Relaxed structures: Co6BSi2

In Co6BSi2, a fraction x of the Si atoms was replaced by Ge. Every composition used one cell of 9 atoms with 2 of these sites, and the atoms and the lattice relaxed.

Co6BSi2 (P-62m), spin-polarized, relaxed in LDA (GPAW) (doubtful):
{"group": "P-62m", "cell": {"a": 6.205, "c": 2.572}, "sites": [["B", "1b", 0, 0, 0.5], ["Co", "3f", 0, 0.7539, 0], ["Co", "3g", 0, 0.3889, 0.5], ["Si", "2c", "1/3", "2/3", 0]]}

Co6BSi2 (P-62m), spin-polarized, relaxed in r2SCAN (GPAW) (doubtful):
{"group": "P-62m", "cell": {"a": 6.247, "c": 2.683}, "sites": [["B", "1b", 0, 0, 0.5], ["Co", "3f", 0, 0.7535, 0], ["Co", "3g", 0, 0.3929, 0.5], ["Si", "2c", "1/3", "2/3", 0]]}

Co6BSiGe (P-6), spin-polarized, relaxed in LDA (GPAW):
{"group": "P-6", "cell": {"a": 6.24, "c": 2.619}, "sites": [["B", "1b", 0, 0, 0.5], ["Co", "3j", 0.001, 0.758, 0], ["Co", "3k", 0.0092, 0.3911, 0.5], ["Ge", "1e", "2/3", "1/3", 0], ["Si", "1c", "1/3", "2/3", 0]]}

Co6BSiGe (P-6), spin-polarized, relaxed in r2SCAN (GPAW) (doubtful):
{"group": "P-6", "cell": {"a": 6.283, "c": 2.736}, "sites": [["B", "1b", 0, 0, 0.5], ["Co", "3j", 0.0005, 0.7571, 0], ["Co", "3k", 0.0109, 0.395, 0.5], ["Ge", "1e", "2/3", "1/3", 0], ["Si", "1c", "1/3", "2/3", 0]]}

Co6BGe2 (P-62m), spin-polarized, relaxed in r2SCAN (GPAW) (doubtful):
{"group": "P-62m", "cell": {"a": 6.336, "c": 2.768}, "sites": [["B", "1b", 0, 0, 0.5], ["Co", "3f", 0, 0.7595, 0], ["Co", "3g", 0, 0.3832, 0.5], ["Ge", "2c", "1/3", "2/3", 0]]}
